Relaxed structures: TaNbC2

One point defect at a time was put into TaNbC2: Ta vacancy; Nb-on-Ta antisite. The perfect cell has 36 atoms. Its lattice was held, and the atoms relaxed.

A neutral Ta vacancy in TaNbC2 (P-6m2), 36-atom cell, relaxed in PBE (VASP):
{"group": "R3m", "cell": {"a": 9.162, "c": 17.276}, "sites": [["C", "9b", 0.0866, 0.5433, 0.5807], ["C", "9b", 0.087, 0.5435, 0.7546], ["C", "9b", 0.1098, 0.2195, 0.7503], ["C", "9b", 0.1099, 0.2198, 0.5857], ["C", "9b", 0.1109, 0.5555, 0.0799], ["C", "9b", 0.111, 0.5555, 0.9161], ["Nb", "3a", 0, 0, 0.1579], ["Nb", "3a", 0, 0, 0.5014], ["Nb", "3a", 0, 0, 0.8413], ["Nb", "18c", 0.0055, 0.3363, 0.4997], ["Ta", "3a", 0, 0, 0.3305], ["Ta", "3a", 0, 0, 0.6704], ["Ta", "18c", 0.0006, 0.3406, 0.6664]]}

A neutral Nb-on-Ta antisite in TaNbC2 (P-6m2), 36-atom cell, relaxed in PBE (VASP):
{"group": "R3m", "cell": {"a": 9.162, "c": 17.276}, "sites": [["C", "9b", 0.1103, 0.5551, 0.5834], ["C", "9b", 0.1103, 0.5551, 0.7499], ["C", "9b", 0.111, 0.222, 0.7497], ["C", "9b", 0.111, 0.222, 0.5837], ["C", "9b", 0.1111, 0.5555, 0.0829], ["C", "9b", 0.1111, 0.2222, 0.2505], ["Nb", "3a", 0, 0, 0.1665], ["Nb", "3a", 0, 0, 0.5001], ["Nb", "3a", 0, 0, 0.8334], ["Nb", "3a", 0, 0, 0.9999], ["Nb", "18c", 0, 0.3335, 0.1667], ["Ta", "3a", 0, 0, "1/3"], ["Ta", "3a", 0, 0, 0.6667], ["Ta", "18c", 0.0002, 0.3331, 0]]}
